Relaxed structures: InAlP2

In InAlP2, every In atom was replaced by B or Sb. Each began in the structure of InAlP2, and the atoms and the lattice relaxed within its symmetry.

SbAlP2 (P-4m2), unstable to distortion according to a learned potential, relaxed in PBE (VASP):
{"group": "P-4m2", "cell": {"a": 4.016, "c": 6.277}, "sites": [["Al", "1c", 0.5, 0.5, 0.5], ["P", "2g", 0, 0.5, 0.2934], ["Sb", "1a", 0, 0, 0]]}
